Crystal record: CaAl2SnO6 (R3)

CaAl2SnO6 was modelled from CaBi2SnO6 (R3) by replacing Bi by Al.

Method
PBEsol: plane-wave DFT (our DFT code), gave the structure
HSE06: hybrid DFT (our DFT code), at the PBEsol geometry
r2SCAN0+SOC: hybrid DFT (our DFT code), at the PBEsol geometry
MACE-MPA-0: machine-learned potential, relaxed for itself

Computing times, on virtual CPUs of a shared AMD EPYC server
Method | k-points | One run
PBEsol (our DFT code) | 5×5×5 | 23 s on 1 CPU
r2SCAN (our DFT code) | 5×5×5 | 16 s on 1 CPU
HSE06 (our DFT code) | 3×3×3 | 24 s on 1 CPU
r2SCAN0+SOC (our DFT code) | 3×3×3 | 1.9 min on 2 CPUs
HSE06+BSE (VASP) | 5×5×5 | not given
MACE-MPA-0 | n/a | under 1 s on 1 CPU
One run is the wall time to compute the 10-atom cell from scratch, at fixed geometry with those k-points, plus any analysis of its bands, orbitals and charges, which differs between methods. The time of a method with +BSE in its name includes its semilocal bands and screening, but not the run whose gap it borrows.

r2SCAN0 is a global hybrid on r2SCAN. r2SCAN0 typically makes a semiconductor's gap 0.7 eV too wide.

Structure
data_CaAl2SnO6
_symmetry_space_group_name_H-M 'R3'
_symmetry_Int_Tables_number 146
_cell_length_a 5.166
_cell_length_b 5.166
_cell_length_c 13.371
_cell_angle_alpha 90
_cell_angle_beta 90
_cell_angle_gamma 120
loop_
_atom_site_label
_atom_site_fract_x
_atom_site_fract_y
_atom_site_fract_z
O1 0.3294 0.045 0.118
O2 0.2489 0.3473 0.2807
Ca1 0 0 0.9772
Sn1 0 0 0.5
Al1 0 0 0.2107
Al2 0 0 0.7104

Ca has 6 O at 2.23 to 2.47 Å; Al has 6 O at 1.85 to 2.02 Å; Sn has 6 O at 2.07 to 2.13 Å.

Properties
Band gap (eV): PBEsol gives 2.58, HSE06 gives 4.29, r2SCAN0+SOC gives 5.43
Formation energy (eV/atom): PBEsol gives −2.658, MACE-MPA-0 gives −2.703
Volume per atom (Å³): PBEsol gives 10.30, MACE-MPA-0 gives 10.74
Mean static permittivity: PBEsol gives 12.7
Bulk modulus (GPa): PBEsol gives 168, MACE-MPA-0 gives 157
Harmonic-mean electron mass (m_e): PBEsol gives 0.375
Mean electronic permittivity: PBEsol gives 3.99

In PBEsol the gap is indirect; the valence edge is mainly O p; the conduction edge is mainly Sn s, O p and O s. HLE16 in the program VASP disagrees on the harmonic-mean electron mass, giving 0.504 m_e. Excitons were added by the Bethe-Salpeter equation (HSE06+BSE, in VASP), on PBEsol bands moved rigidly to the gap of HSE06. The equation's k-mesh and limited bands can put its refractive index 5% off, or 10% near the absorption edge. HSE06's gap is often 1 to 3 eV too narrow in a wide-gap crystal, and about 1 eV in a thin film, which puts the excitons too low by as much, and an index up to 15% too high. In HSE06+BSE, the mean refractive index at 589 nm is 2.04.

Stability
At 0 K, PBEsol finds no imaginary vibration at the zone centre.